Relaxed structures: WMoCSi

In WMoCSi, every Mo atom was replaced by V or Nb. Each began in the structure of WMoCSi, and the atoms and the lattice relaxed within its symmetry.

WMoCSi (Pmm2), relaxed in MS0 (VASP):
{"group": "Pmm2", "cell": {"a": 2.92, "b": 3.04, "c": 5.773}, "sites": [["C", "1b", 0, 0.5, 0.5021], ["Mo", "1d", 0.5, 0.5, 0.2172], ["Si", "1a", 0, 0, 0.987], ["W", "1c", 0.5, 0, 0.627]]}

WVCSi (Pmm2), relaxed in PBEsol (our DFT code):
{"group": "Pmm2", "cell": {"a": 2.776, "b": 2.834, "c": 6.246}, "sites": [["C", "1b", 0, 0.5, 0.4883], ["Si", "1a", 0, 0, 0.9783], ["V", "1d", 0.5, 0.5, 0.2438], ["W", "1c", 0.5, 0, 0.6229]]}

WVCSi (Pmm2), relaxed in MS0 (VASP):
{"group": "Pmm2", "cell": {"a": 2.787, "b": 2.838, "c": 6.265}, "sites": [["C", "1b", 0, 0.5, 0.4899], ["Si", "1a", 0, 0, 0.9767], ["V", "1d", 0.5, 0.5, 0.2431], ["W", "1c", 0.5, 0, 0.6236]]}

WNbCSi (Pmm2), relaxed in MS0 (VASP):
{"group": "Pmm2", "cell": {"a": 2.854, "b": 2.874, "c": 6.575}, "sites": [["C", "1b", 0, 0.5, 0.5056], ["Nb", "1d", 0.5, 0.5, 0.2413], ["Si", "1a", 0, 0, 0.9601], ["W", "1c", 0.5, 0, 0.6263]]}

WNbCSi (Pmm2), held on the lattice of WMoCSi, relaxed in MS0 (VASP):
{"group": "Pmm2", "cell": {"a": 2.919, "b": 3.04, "c": 5.773}, "sites": [["C", "1b", 0, 0.5, 0.5129], ["Nb", "1d", 0.5, 0.5, 0.2236], ["Si", "1a", 0, 0, 0.9706], ["W", "1c", 0.5, 0, 0.6262]]}
